Relaxed structures: AuCuIn2Te4

In AuCuIn2Te4, every Te atom was replaced by S or Se. Each began in the structure of AuCuIn2Te4, and the atoms and the lattice relaxed within its symmetry.

AuCuIn2Te4 (I-4), relaxed in AM05+U (VASP):
{"group": "I-4", "cell": {"a": 6.3, "c": 12.64}, "sites": [["Au", "2d", 0, 0.5, 0.75], ["Cu", "2a", 0, 0, 0], ["In", "2b", 0, 0, 0.5], ["In", "2c", 0, 0.5, 0.25], ["Te", "8g", 0.2251, 0.2399, 0.8793]]}

AuCuIn2Te4 (I-4), relaxed in BEEF-vdW (VASP):
{"group": "I-4", "cell": {"a": 6.455, "c": 12.963}, "sites": [["Au", "2d", 0, 0.5, 0.75], ["Cu", "2a", 0, 0, 0], ["In", "2b", 0, 0, 0.5], ["In", "2c", 0, 0.5, 0.25], ["Te", "8g", 0.2278, 0.2388, 0.8797]]}

AuCuIn2Te4 (I-4), relaxed in r2SCAN+D3(BJ) (our DFT code):
{"group": "I-4", "cell": {"a": 6.293, "c": 12.618}, "sites": [["Au", "2d", 0, 0.5, 0.75], ["Cu", "2a", 0, 0, 0], ["In", "2b", 0, 0, 0.5], ["In", "2c", 0, 0.5, 0.25], ["Te", "8g", 0.227, 0.2386, 0.8798]]}

AuCuIn2Te4 (I-4), relaxed in HISS+SOC (our DFT code):
{"group": "I-4", "cell": {"a": 6.307, "c": 12.614}, "sites": [["Au", "2d", 0, 0.5, 0.75], ["Cu", "2a", 0, 0, 0], ["In", "2b", 0, 0, 0.5], ["In", "2c", 0, 0.5, 0.25], ["Te", "8g", 0.2326, 0.2414, 0.8787]]}

AuCuIn2S4 (I-4), unstable to distortion according to a learned potential, relaxed in PBEsol (our DFT code):
{"group": "I-4", "cell": {"a": 5.592, "c": 11.317}, "sites": [["Au", "2d", 0, 0.5, 0.75], ["Cu", "2a", 0, 0, 0], ["In", "2b", 0, 0, 0.5], ["In", "2c", 0, 0.5, 0.25], ["S", "8g", 0.2322, 0.2341, 0.882]]}

AuCuIn2S4 (I-4), unstable to distortion according to a learned potential, relaxed in BEEF-vdW (VASP):
{"group": "I-4", "cell": {"a": 5.746, "c": 11.549}, "sites": [["Au", "2d", 0, 0.5, 0.75], ["Cu", "2a", 0, 0, 0], ["In", "2b", 0, 0, 0.5], ["In", "2c", 0, 0.5, 0.25], ["S", "8g", 0.2335, 0.7601, 0.1177]]}

AuCuIn2S4 (I-4), unstable to distortion according to a learned potential, relaxed in r2SCAN+D3(BJ) (our DFT code):
{"group": "I-4", "cell": {"a": 5.606, "c": 11.338}, "sites": [["Au", "2d", 0, 0.5, 0.75], ["Cu", "2a", 0, 0, 0], ["In", "2b", 0, 0, 0.5], ["In", "2c", 0, 0.5, 0.25], ["S", "8g", 0.2334, 0.7631, 0.1176]]}

AuCuIn2S4 (I-4), unstable to distortion according to a learned potential, relaxed in HSE06 (VASP):
{"group": "I-4", "cell": {"a": 5.661, "c": 11.367}, "sites": [["Au", "2d", 0, 0.5, 0.75], ["Cu", "2a", 0, 0, 0], ["In", "2b", 0, 0, 0.5], ["In", "2c", 0, 0.5, 0.25], ["S", "8g", 0.2365, 0.7574, 0.1189]]}

AuCuIn2Se4 (I-4), relaxed in PBEsol (our DFT code):
{"group": "I-4", "cell": {"a": 5.872, "c": 11.842}, "sites": [["Au", "2d", 0, 0.5, 0.75], ["Cu", "2a", 0, 0, 0], ["In", "2b", 0, 0, 0.5], ["In", "2c", 0, 0.5, 0.25], ["Se", "8g", 0.2296, 0.2359, 0.8812]]}

AuCuIn2Se4 (I-4), relaxed in AM05+U (VASP):
{"group": "I-4", "cell": {"a": 5.896, "c": 11.851}, "sites": [["Au", "2d", 0, 0.5, 0.75], ["Cu", "2a", 0, 0, 0], ["In", "2b", 0, 0, 0.5], ["In", "2c", 0, 0.5, 0.25], ["Se", "8g", 0.2315, 0.2371, 0.8807]]}

AuCuIn2Se4 (I-4), relaxed in BEEF-vdW (VASP):
{"group": "I-4", "cell": {"a": 6.048, "c": 12.135}, "sites": [["Au", "2d", 0, 0.5, 0.75], ["Cu", "2a", 0, 0, 0], ["In", "2b", 0, 0, 0.5], ["In", "2c", 0, 0.5, 0.25], ["Se", "8g", 0.2355, 0.2357, 0.8813]]}

AuCuIn2Se4 (I-4), relaxed in r2SCAN+D3(BJ) (our DFT code):
{"group": "I-4", "cell": {"a": 5.885, "c": 11.84}, "sites": [["Au", "2d", 0, 0.5, 0.75], ["Cu", "2a", 0, 0, 0], ["In", "2b", 0, 0, 0.5], ["In", "2c", 0, 0.5, 0.25], ["Se", "8g", 0.2339, 0.2354, 0.8815]]}

AuCuIn2Se4 (I-4), relaxed in HISS+SOC (our DFT code):
{"group": "I-4", "cell": {"a": 5.9, "c": 11.807}, "sites": [["Au", "2d", 0, 0.5, 0.75], ["Cu", "2a", 0, 0, 0], ["In", "2b", 0, 0, 0.5], ["In", "2c", 0, 0.5, 0.25], ["Se", "8g", 0.2387, 0.7585, 0.1199]]}

AuCuIn2Se4 (I-4), relaxed in HSE06 (VASP):
{"group": "I-4", "cell": {"a": 5.921, "c": 11.891}, "sites": [["Au", "2d", 0, 0.5, 0.75], ["Cu", "2a", 0, 0, 0], ["In", "2b", 0, 0, 0.5], ["In", "2c", 0, 0.5, 0.25], ["Se", "8g", 0.2376, 0.7611, 0.1194]]}
